Relaxed structures: Zr3Hf3GeSi2

In Zr3Hf3GeSi2, every Zr atom was replaced by V, Nb or Ta. Each began in the structure of Zr3Hf3GeSi2, and the atoms and the lattice relaxed within its symmetry.

Zr3Hf3GeSi2 (P-62m), relaxed in GAM (VASP):
{"group": "P-62m", "cell": {"a": 7.307, "c": 3.671}, "sites": [["Ge", "1a", 0, 0, 0], ["Hf", "3g", 0, 0.7395, 0.5], ["Si", "2d", "1/3", "2/3", 0.5], ["Zr", "3f", 0, 0.4069, 0]]}

V3Hf3GeSi2 (P-62m), unstable to distortion according to a learned potential, relaxed in r2SCAN (VASP):
{"group": "P-62m", "cell": {"a": 7.111, "c": 3.424}, "sites": [["Ge", "1a", 0, 0, 0], ["Hf", "3g", 0, 0.7274, 0.5], ["Si", "2d", "1/3", "2/3", 0.5], ["V", "3f", 0, 0.4178, 0]]}

V3Hf3GeSi2 (P-62m), unstable to distortion according to a learned potential, relaxed in PBEsol (GPAW):
{"group": "P-62m", "cell": {"a": 7.112, "c": 3.382}, "sites": [["Ge", "1a", 0, 0, 0], ["Hf", "3g", 0, 0.7262, 0.5], ["Si", "2d", "1/3", "2/3", 0.5], ["V", "3f", 0, 0.4166, 0]]}

V3Hf3GeSi2 (P-62m), unstable to distortion according to a learned potential, relaxed in GAM (VASP):
{"group": "P-62m", "cell": {"a": 7.185, "c": 3.223}, "sites": [["Ge", "1a", 0, 0, 0], ["Hf", "3g", 0, 0.7217, 0.5], ["Si", "2d", "1/3", "2/3", 0.5], ["V", "3f", 0, 0.3965, 0]]}

Nb3Hf3GeSi2 (P-62m), relaxed in PBEsol (GPAW):
{"group": "P-62m", "cell": {"a": 7.137, "c": 3.583}, "sites": [["Ge", "1a", 0, 0, 0], ["Hf", "3g", 0, 0.7357, 0.5], ["Nb", "3f", 0, 0.4168, 0], ["Si", "2d", "1/3", "2/3", 0.5]]}

Nb3Hf3GeSi2 (P-62m), relaxed in GAM (VASP):
{"group": "P-62m", "cell": {"a": 7.107, "c": 3.568}, "sites": [["Ge", "1a", 0, 0, 0], ["Hf", "3g", 0, 0.7372, 0.5], ["Nb", "3f", 0, 0.4138, 0], ["Si", "2d", "1/3", "2/3", 0.5]]}

Ta3Hf3GeSi2 (P-62m), relaxed in r2SCAN (VASP):
{"group": "P-62m", "cell": {"a": 7.126, "c": 3.616}, "sites": [["Ge", "1a", 0, 0, 0], ["Hf", "3g", 0, 0.7377, 0.5], ["Si", "2d", "1/3", "2/3", 0.5], ["Ta", "3f", 0, 0.4171, 0]]}

Ta3Hf3GeSi2 (P-62m), relaxed in PBEsol (GPAW):
{"group": "P-62m", "cell": {"a": 7.127, "c": 3.574}, "sites": [["Ge", "1a", 0, 0, 0], ["Hf", "3g", 0, 0.7362, 0.5], ["Si", "2d", "1/3", "2/3", 0.5], ["Ta", "3f", 0, 0.4163, 0]]}

Ta3Hf3GeSi2 (P-62m), relaxed in GAM (VASP):
{"group": "P-62m", "cell": {"a": 7.084, "c": 3.566}, "sites": [["Ge", "1a", 0, 0, 0], ["Hf", "3g", 0, 0.7379, 0.5], ["Si", "2d", "1/3", "2/3", 0.5], ["Ta", "3f", 0, 0.413, 0]]}

Nb3Hf3GeSi2 (P-62m), held on the lattice of Zr3Hf3GeSi2, relaxed in r2SCAN (VASP):
{"group": "P-62m", "cell": {"a": 7.331, "c": 3.762}, "sites": [["Ge", "1a", 0, 0, 0], ["Hf", "3g", 0, 0.7376, 0.5], ["Nb", "3f", 0, 0.4193, 0], ["Si", "2d", "1/3", "2/3", 0.5]]}

Nb3Hf3GeSi2 (P-62m), held on the lattice of Zr3Hf3GeSi2, relaxed in PBEsol (GPAW):
{"group": "P-62m", "cell": {"a": 7.294, "c": 3.724}, "sites": [["Ge", "1a", 0, 0, 0], ["Hf", "3g", 0, 0.737, 0.5], ["Nb", "3f", 0, 0.4186, 0], ["Si", "2d", "1/3", "2/3", 0.5]]}

Nb3Hf3GeSi2 (P-62m), held on the lattice of Zr3Hf3GeSi2, relaxed in GAM (VASP):
{"group": "P-62m", "cell": {"a": 7.308, "c": 3.671}, "sites": [["Ge", "1a", 0, 0, 0], ["Hf", "3g", 0, 0.7374, 0.5], ["Nb", "3f", 0, 0.4149, 0], ["Si", "2d", "1/3", "2/3", 0.5]]}
